Relaxed structures: Ti3Au5

Films of Ti3Au5 with (110) faces were cut to different thicknesses. Each has the bulk's composition, and bare surfaces. The in-plane lattice was held at the bulk's, and all atoms relaxed.

The (110) surface of Ti3Au5 (P4/mmm), 4.8 Å film, spin-polarized, relaxed in r2SCAN:
16
Lattice="11.5529 0 0 0 4.8478 0 0 0 15.4021" pbc="T T F"
Au 2.852 2.424 6.247
Au 8.7 2.424 6.247
Au 1.405 0 6.301
Au 10.148 0 6.301
Au 5.776 2.424 6.46
Ti 0 2.424 6.736
Ti 4.174 0 6.772
Ti 7.379 0 6.772
Ti 4.174 2.424 8.63
Ti 7.379 2.424 8.63
Ti 0 0 8.667
Au 5.776 0 8.942
Au 1.405 2.424 9.101
Au 10.148 2.424 9.101
Au 2.852 0 9.155
Au 8.7 0 9.155

The (110) surface of Ti3Au5 (P4/mmm), 4.8 Å film, spin-polarized, relaxed in PBEsol:
16
Lattice="11.4512 0 0 0 4.8042 0 0 0 15.4021" pbc="T T F"
Au 2.837 2.402 6.277
Au 8.614 2.402 6.277
Au 1.388 0 6.481
Au 10.064 0 6.481
Au 5.726 2.402 6.491
Ti 0 2.402 6.611
Ti 4.14 0 6.757
Ti 7.311 0 6.757
Ti 4.14 2.402 8.645
Ti 7.311 2.402 8.645
Ti 0 0 8.792
Au 5.726 0 8.911
Au 1.388 2.402 8.921
Au 10.064 2.402 8.921
Au 2.837 0 9.125
Au 8.614 0 9.125

The (110) surface of Ti3Au5 (P4/mmm), 7.2 Å film, spin-polarized, relaxed in r2SCAN:
24
Lattice="11.5529 0 0 0 4.8478 0 0 0 17.8041" pbc="T T F"
Au 1.394 0 6.346
Au 10.159 0 6.346
Au 2.899 2.424 6.364
Au 8.654 2.424 6.364
Ti 4.204 0 6.607
Ti 7.349 0 6.607
Ti 0 2.424 6.576
Au 5.776 2.424 6.67
Ti 0 0 8.902
Au 2.834 0 8.902
Au 5.776 0 8.902
Au 8.719 0 8.902
Au 1.408 2.424 8.902
Ti 4.196 2.424 8.902
Ti 7.357 2.424 8.902
Au 10.145 2.424 8.902
Au 5.776 2.424 11.134
Ti 4.204 0 11.198
Ti 7.349 0 11.198
Ti 0 2.424 11.228
Au 2.899 2.424 11.441
Au 8.654 2.424 11.441
Au 1.394 0 11.458
Au 10.159 0 11.458

The (110) surface of Ti3Au5 (P4/mmm), 7.2 Å film, spin-polarized, relaxed in PBEsol:
24
Lattice="11.4512 0 0 0 4.8042 0 0 0 17.8041" pbc="T T F"
Au 2.868 2.402 6.436
Au 8.584 2.402 6.436
Au 1.378 0 6.478
Au 10.074 0 6.478
Ti 0 2.402 6.518
Ti 4.184 0 6.567
Ti 7.267 0 6.567
Au 5.726 2.402 6.752
Ti 0 0 8.902
Au 2.843 0 8.902
Au 5.726 0 8.902
Au 8.608 0 8.902
Au 1.36 2.402 8.902
Ti 4.123 2.402 8.902
Ti 7.329 2.402 8.902
Au 10.091 2.402 8.902
Au 5.726 2.402 11.053
Ti 4.184 0 11.237
Ti 7.267 0 11.237
Au 1.378 0 11.326
Au 10.074 0 11.326
Ti 0 2.402 11.286
Au 2.868 2.402 11.369
Au 8.584 2.402 11.369

The (110) surface of Ti3Au5 (P4/mmm), 9.6 Å film, spin-polarized, relaxed in r2SCAN (doubtful):
32
Lattice="11.5529 0 0 0 4.8478 0 0 0 20.2062" pbc="T T F"
Au 2.888 2.424 6.225
Au 8.665 2.424 6.225
Ti 0 2.424 6.423
Au 5.776 2.424 6.352
Au 1.401 0 6.547
Au 10.152 0 6.547
Ti 4.25 0 6.698
Ti 7.303 0 6.698
Ti 4.258 2.424 8.634
Ti 7.295 2.424 8.634
Au 1.392 2.424 8.745
Au 10.161 2.424 8.745
Ti 0 0 8.963
Au 2.907 0 9.091
Au 8.646 0 9.091
Au 5.776 0 9.177
Au 5.776 2.424 11.029
Au 2.907 2.424 11.115
Au 8.646 2.424 11.115
Ti 0 2.424 11.243
Au 1.392 0 11.461
Au 10.161 0 11.461
Ti 4.258 0 11.572
Ti 7.295 0 11.572
Ti 4.25 2.424 13.509
Ti 7.303 2.424 13.509
Au 1.401 2.424 13.659
Au 10.152 2.424 13.659
Ti 0 0 13.784
Au 5.776 0 13.855
Au 2.888 0 13.981
Au 8.665 0 13.981

The (110) surface of Ti3Au5 (P4/mmm), 9.6 Å film, spin-polarized, relaxed in PBEsol:
32
Lattice="11.4512 0 0 0 4.8042 0 0 0 20.2062" pbc="T T F"
Au 2.862 2.402 6.324
Au 8.589 2.402 6.324
Ti 0 2.402 6.447
Au 5.726 2.402 6.53
Au 1.391 0 6.556
Au 10.06 0 6.556
Ti 4.222 0 6.676
Ti 7.229 0 6.676
Ti 4.182 2.402 8.711
Ti 7.269 2.402 8.711
Au 1.372 2.402 8.799
Au 10.079 2.402 8.799
Ti 0 0 8.917
Au 2.869 0 9.042
Au 8.582 0 9.042
Au 5.726 0 9.191
Au 5.726 2.402 11.016
Au 2.869 2.402 11.164
Au 8.582 2.402 11.164
Ti 0 2.402 11.29
Au 1.372 0 11.407
Au 10.079 0 11.407
Ti 4.182 0 11.495
Ti 7.269 0 11.495
Ti 4.222 2.402 13.53
Ti 7.229 2.402 13.53
Au 5.726 0 13.676
Au 1.391 2.402 13.65
Au 10.06 2.402 13.65
Ti 0 0 13.759
Au 2.862 0 13.883
Au 8.589 0 13.883

The (110) surface of Ti3Au5 (P4/mmm), 12.0 Å film, spin-polarized, relaxed in r2SCAN:
40
Lattice="11.5529 0 0 0 4.8478 0 0 0 22.6083" pbc="T T F"
Au 1.417 0 6.338
Au 10.136 0 6.338
Au 2.884 2.424 6.323
Au 8.669 2.424 6.323
Au 5.776 2.424 6.428
Ti 4.265 0 6.622
Ti 7.288 0 6.622
Ti 0 2.424 6.563
Ti 0 0 8.723
Ti 4.271 2.424 8.725
Ti 7.282 2.424 8.725
Au 2.872 0 8.933
Au 8.681 0 8.933
Au 1.404 2.424 8.935
Au 10.149 2.424 8.935
Au 5.776 0 9.07
Au 1.37 0 11.304
Ti 4.222 0 11.304
Ti 7.331 0 11.304
Au 10.183 0 11.304
Ti 0 2.424 11.304
Au 2.948 2.424 11.304
Au 5.776 2.424 11.304
Au 8.605 2.424 11.304
Au 5.776 0 13.538
Au 2.872 0 13.675
Au 8.681 0 13.675
Au 1.404 2.424 13.674
Au 10.149 2.424 13.674
Ti 0 0 13.885
Ti 4.271 2.424 13.884
Ti 7.282 2.424 13.884
Ti 4.265 0 15.986
Ti 7.288 0 15.986
Ti 0 2.424 16.045
Au 5.776 2.424 16.18
Au 1.417 0 16.27
Au 10.136 0 16.27
Au 2.884 2.424 16.285
Au 8.669 2.424 16.285

The (110) surface of Ti3Au5 (P4/mmm), 12.0 Å film, spin-polarized, relaxed in PBEsol:
40
Lattice="11.4512 0 0 0 4.8042 0 0 0 22.6083" pbc="T T F"
Au 2.875 2.402 6.444
Au 8.576 2.402 6.444
Au 1.39 0 6.48
Au 10.061 0 6.48
Ti 0 2.402 6.504
Ti 4.227 0 6.587
Ti 7.224 0 6.587
Au 5.726 2.402 6.662
Ti 0 0 8.829
Ti 4.194 2.402 8.85
Ti 7.257 2.402 8.85
Au 2.857 0 8.926
Au 8.595 0 8.926
Au 1.376 2.402 8.899
Au 10.076 2.402 8.899
Au 5.726 0 9.057
Au 1.372 0 11.304
Ti 4.18 0 11.304
Ti 7.272 0 11.304
Au 10.08 0 11.304
Ti 0 2.402 11.304
Au 2.867 2.402 11.304
Au 5.726 2.402 11.304
Au 8.584 2.402 11.304
Au 5.726 0 13.551
Au 2.857 0 13.682
Au 8.595 0 13.682
Au 1.376 2.402 13.709
Au 10.076 2.402 13.709
Ti 0 0 13.78
Ti 4.194 2.402 13.759
Ti 7.257 2.402 13.759
Au 5.726 2.402 15.946
Ti 4.227 0 16.021
Ti 7.224 0 16.021
Au 1.39 0 16.129
Au 10.061 0 16.129
Ti 0 2.402 16.104
Au 2.875 2.402 16.165
Au 8.576 2.402 16.165
